Relaxed structures: Ba3SrPt

In Ba3SrPt, one Sr atom in 7 was replaced by Ca, La or Eu. All runs used one cell of 35 atoms, in which the atoms and the lattice relaxed.

Ba3SrPt (R-3m), relaxed in PBEsol:
{"group": "R-3m", "cell": {"a": 8.779, "c": 10.736}, "sites": [["Ba", "9e", 0, 0.5, 0], ["Pt", "3b", 0, 0, 0.5], ["Sr", "3a", 0, 0, 0]]}

Ba3SrPt (R-3m), relaxed in HSE06:
{"group": "R-3m", "cell": {"a": 9.005, "c": 11.015}, "sites": [["Ba", "9e", 0, 0.5, 0], ["Pt", "3b", 0, 0, 0.5], ["Sr", "3a", 0, 0, 0]]}

Ba3SrPt (R-3m), relaxed in HISS:
{"group": "R-3m", "cell": {"a": 9.031, "c": 11.045}, "sites": [["Ba", "9e", 0, 0.5, 0], ["Pt", "3b", 0, 0, 0.5], ["Sr", "3a", 0, 0, 0]]}

Ca substituting for Sr in Ba3SrPt (R-3m), 1 in 7, relaxed in PBEsol:
{"group": "R-3", "cell": {"a": 23.203, "c": 10.725}, "sites": [["Ba", "9e", 0, 0.5, 0], ["Ba", "18f", 0.0235, 0.4049, 0.3345], ["Ba", "18f", 0.0235, 0.9054, 0.3309], ["Ba", "18f", 0.0707, 0.2123, 0.0003], ["Ca", "3a", 0, 0, 0], ["Pt", "3b", 0, 0, 0.5], ["Pt", "18f", 0.0476, 0.8095, 0.1667], ["Sr", "18f", 0.0477, 0.8092, 0.6651]]}

Ca substituting for Sr in Ba3SrPt (R-3m), 1 in 7, relaxed in HSE06:
{"group": "R-3", "cell": {"a": 23.796, "c": 11.0}, "sites": [["Ba", "9e", 0, 0.5, 0], ["Ba", "18f", 0.0235, 0.4049, 0.3345], ["Ba", "18f", 0.0235, 0.9054, 0.331], ["Ba", "18f", 0.0707, 0.2123, 0.0003], ["Ca", "3a", 0, 0, 0], ["Pt", "3b", 0, 0, 0.5], ["Pt", "18f", 0.0476, 0.8096, 0.1665], ["Sr", "18f", 0.0477, 0.8091, 0.665]]}

Ca substituting for Sr in Ba3SrPt (R-3m), 1 in 7, relaxed in HISS:
{"group": "R-3", "cell": {"a": 23.865, "c": 11.031}, "sites": [["Ba", "9e", 0, 0.5, 0], ["Ba", "18f", 0.0235, 0.4049, 0.3345], ["Ba", "18f", 0.0235, 0.9054, 0.331], ["Ba", "18f", 0.0707, 0.2124, 0.0002], ["Ca", "3a", 0, 0, 0], ["Pt", "3b", 0, 0, 0.5], ["Pt", "18f", 0.0476, 0.8096, 0.1665], ["Sr", "18f", 0.0477, 0.8091, 0.6649]]}

La substituting for Sr in Ba3SrPt (R-3m), 1 in 7, relaxed in PBEsol:
{"group": "R-3", "cell": {"a": 23.163, "c": 10.709}, "sites": [["Ba", "9e", 0, 0.5, 0], ["Ba", "18f", 0.0233, 0.9061, 0.3286], ["Ba", "18f", 0.0234, 0.405, 0.3354], ["Ba", "18f", 0.0701, 0.2108, 0.0004], ["La", "3a", 0, 0, 0], ["Pt", "3b", 0, 0, 0.5], ["Pt", "18f", 0.0478, 0.8092, 0.1668], ["Sr", "18f", 0.0476, 0.8091, 0.6635]]}

La substituting for Sr in Ba3SrPt (R-3m), 1 in 7, relaxed in HSE06:
{"group": "R-3", "cell": {"a": 23.759, "c": 10.988}, "sites": [["Ba", "9e", 0, 0.5, 0], ["Ba", "18f", 0.0234, 0.9061, 0.3288], ["Ba", "18f", 0.0236, 0.4047, 0.3347], ["Ba", "18f", 0.0703, 0.2113, 0.0004], ["La", "3a", 0, 0, 0], ["Pt", "3b", 0, 0, 0.5], ["Pt", "18f", 0.0478, 0.8093, 0.1668], ["Sr", "18f", 0.0477, 0.8096, 0.6647]]}

La substituting for Sr in Ba3SrPt (R-3m), 1 in 7, relaxed in HISS:
{"group": "R-3", "cell": {"a": 23.825, "c": 11.017}, "sites": [["Ba", "9e", 0, 0.5, 0], ["Ba", "18f", 0.0235, 0.9062, 0.3288], ["Ba", "18f", 0.0236, 0.4047, 0.3346], ["Ba", "18f", 0.0703, 0.2113, 0.0004], ["La", "3a", 0, 0, 0], ["Pt", "3b", 0, 0, 0.5], ["Pt", "18f", 0.0478, 0.8093, 0.1668], ["Sr", "18f", 0.0477, 0.8097, 0.665]]}

Eu substituting for Sr in Ba3SrPt (R-3m), 1 in 7, spin-polarized, relaxed in PBEsol:
{"group": "R-3", "cell": {"a": 23.205, "c": 10.73}, "sites": [["Ba", "9e", 0, 0.5, 0], ["Ba", "18f", 0.0236, 0.4049, 0.3343], ["Ba", "18f", 0.0236, 0.9052, 0.3317], ["Ba", "18f", 0.0709, 0.213, 0.0002], ["Eu", "3a", 0, 0, 0], ["Pt", "3b", 0, 0, 0.5], ["Pt", "18f", 0.0477, 0.8095, 0.1667], ["Sr", "18f", 0.0476, 0.8094, 0.6655]]}
